Trigonal Bi2Ga2S3Te3 from first principles

Bi2Ga2S3Te3 was modelled from Sb2Ga2S3Te3 (R3m; itself made from Bi2Sb2Se3Te3 by substitution) by replacing Sb by Bi.

The geometry is from r2SCAN+rVV10 (VASP, 450 eV cutoff) under symmetry constraints. Single-point runs followed with the hybrid HSE06 (VASP). Values from rev-vdW-DF2 (VASP) follow a separate relaxation.

Computing times, on virtual CPUs of a shared AMD EPYC server
Method | k-points | One run
r2SCAN+rVV10 (VASP) | 9×9×9 | 4.6 min on 16 CPUs
rev-vdW-DF2 (VASP) | 9×9×9 | 2.9 min on 8 CPUs
mBEEF (VASP) | 9×9×9 | 6.7 min on 8 CPUs
HSE06 (VASP) | 5×5×5 | 80 min on 16 CPUs
One run is the wall time to compute the 10-atom cell from scratch, at fixed geometry with those k-points, plus any analysis of its bands, orbitals and charges, which differs between methods.

A machine-learned potential finds that this structure, once disturbed, distorts and gains at least 64 meV per atom. Spin-orbit coupling is left out of the properties listed below, though the crystal holds Bi and Te. The formation energy's elemental references include the S8 molecule. The density of states is a broadened average over interpolated bands, and can be 20% or more from the value at the Fermi level itself.

The crystal is trigonal (R3m). Its primitive cell in JSON:
{"lattice_angstrom": [[-3.9612, 0.0, 0.0], [1.9806, -3.4305, 0.0], [1.9806, 1.1435, 19.4493]], "species": ["S", "S", "S", "Ga", "Ga", "Bi", "Bi", "Te", "Te", "Te"], "fractional": [[0.9963, 0.9982, 0.9945], [0.9844, 0.4922, 0.4766], [0.2305, 0.1152, 0.3457], [0.5986, 0.7993, 0.3979], [0.6102, 0.3051, 0.9153], [0.3948, 0.6974, 0.0922], [0.3825, 0.1913, 0.5738], [0.2285, 0.6143, 0.8428], [0.7932, 0.3966, 0.1899], [0.781, 0.8905, 0.6715]]}

Method | Band gap (eV) | Formation energy (eV/atom) | Volume per atom (Å³) | Density of states at E_F (states/eV per atom)
r2SCAN+rVV10 | 0.16 | −0.331 | 26.43 | n/a
HSE06 | 0.47 | n/a | n/a | n/a
rev-vdW-DF2 | 0.00 | −0.304 | 26.31 | 0.09